Relaxed structures: MgZr3O

In MgZr3O, every Mg atom was replaced by Mn or Cd. Each began in the structure of MgZr3O, and the atoms and the lattice relaxed within its symmetry.

MgZr3O (Cmcm), relaxed in PBEsol:
{"group": "Cmcm", "cell": {"a": 3.291, "b": 11.748, "c": 9.341}, "sites": [["Mg", "4c", 0, 0.2519, 0.75], ["O", "4a", 0, 0, 0], ["Zr", "4c", 0, 0.0223, 0.25], ["Zr", "8f", 0, 0.3764, 0.0236]]}

MgZr3O (Cmcm), relaxed in r2SCAN+rVV10:
{"group": "Cmcm", "cell": {"a": 3.315, "b": 11.773, "c": 9.408}, "sites": [["Mg", "4c", 0, 0.2519, 0.75], ["O", "4a", 0, 0, 0], ["Zr", "4c", 0, 0.0244, 0.25], ["Zr", "8f", 0, 0.3753, 0.025]]}

MgZr3O (Cmcm), relaxed in HSE06:
{"group": "Cmcm", "cell": {"a": 3.306, "b": 11.76, "c": 9.435}, "sites": [["Mg", "4c", 0, 0.2514, 0.75], ["O", "4a", 0, 0, 0], ["Zr", "4c", 0, 0.0238, 0.25], ["Zr", "8f", 0, 0.376, 0.0241]]}

MnZr3O (Cmcm), relaxed in PBEsol:
{"group": "Cmcm", "cell": {"a": 3.27, "b": 11.093, "c": 8.649}, "sites": [["Mn", "4c", 0, 0.2578, 0.75], ["O", "4a", 0, 0, 0], ["Zr", "4c", 0, 0.0638, 0.25], ["Zr", "8f", 0, 0.3604, 0.0628]]}

MnZr3O (Cmcm), relaxed in r2SCAN+rVV10:
{"group": "Cmcm", "cell": {"a": 3.287, "b": 11.204, "c": 8.698}, "sites": [["Mn", "4c", 0, 0.2581, 0.75], ["O", "4a", 0, 0, 0], ["Zr", "4c", 0, 0.0635, 0.25], ["Zr", "8f", 0, 0.3601, 0.0642]]}

MnZr3O (Cmcm), relaxed in HSE06:
{"group": "Cmcm", "cell": {"a": 3.278, "b": 11.222, "c": 8.709}, "sites": [["Mn", "4c", 0, 0.2569, 0.75], ["O", "4a", 0, 0, 0], ["Zr", "4c", 0, 0.0632, 0.25], ["Zr", "8f", 0, 0.3599, 0.0662]]}

CdZr3O (Cmcm), relaxed in PBEsol:
{"group": "Cmcm", "cell": {"a": 3.35, "b": 11.517, "c": 9.187}, "sites": [["Cd", "4c", 0, 0.2493, 0.75], ["O", "4a", 0, 0, 0], ["Zr", "4c", 0, 0.0336, 0.25], ["Zr", "8f", 0, 0.3753, 0.033]]}

CdZr3O (Cmcm), relaxed in r2SCAN+rVV10:
{"group": "Cmcm", "cell": {"a": 3.374, "b": 11.565, "c": 9.249}, "sites": [["Cd", "4c", 0, 0.2483, 0.75], ["O", "4a", 0, 0, 0], ["Zr", "4c", 0, 0.0356, 0.25], ["Zr", "8f", 0, 0.3745, 0.033]]}

CdZr3O (Cmcm), relaxed in HSE06:
{"group": "Cmcm", "cell": {"a": 3.358, "b": 11.613, "c": 9.294}, "sites": [["Cd", "4c", 0, 0.2483, 0.75], ["O", "4a", 0, 0, 0], ["Zr", "4c", 0, 0.0339, 0.25], ["Zr", "8f", 0, 0.3758, 0.0312]]}

CdZr3O (Cmcm), held on the lattice of MgZr3O, relaxed in r2SCAN:
{"group": "Cmcm", "cell": {"a": 3.321, "b": 11.807, "c": 9.441}, "sites": [["Cd", "4c", 0, 0.249, 0.75], ["O", "4a", 0, 0, 0], ["Zr", "4c", 0, 0.0315, 0.25], ["Zr", "8f", 0, 0.3751, 0.0297]]}

CdZr3O (Cmcm), held on the lattice of MgZr3O, relaxed in PBEsol:
{"group": "Cmcm", "cell": {"a": 3.291, "b": 11.748, "c": 9.341}, "sites": [["Cd", "4c", 0, 0.2504, 0.75], ["O", "4a", 0, 0, 0], ["Zr", "4c", 0, 0.0296, 0.25], ["Zr", "8f", 0, 0.3757, 0.0303]]}

CdZr3O (Cmcm), held on the lattice of MgZr3O, relaxed in r2SCAN+rVV10:
{"group": "Cmcm", "cell": {"a": 3.315, "b": 11.772, "c": 9.409}, "sites": [["Cd", "4c", 0, 0.249, 0.75], ["O", "4a", 0, 0, 0], ["Zr", "4c", 0, 0.0319, 0.25], ["Zr", "8f", 0, 0.3749, 0.0302]]}

CdZr3O (Cmcm), held on the lattice of MgZr3O, relaxed in HSE06:
{"group": "Cmcm", "cell": {"a": 3.306, "b": 11.761, "c": 9.434}, "sites": [["Cd", "4c", 0, 0.2487, 0.75], ["O", "4a", 0, 0, 0], ["Zr", "4c", 0, 0.031, 0.25], ["Zr", "8f", 0, 0.376, 0.0288]]}
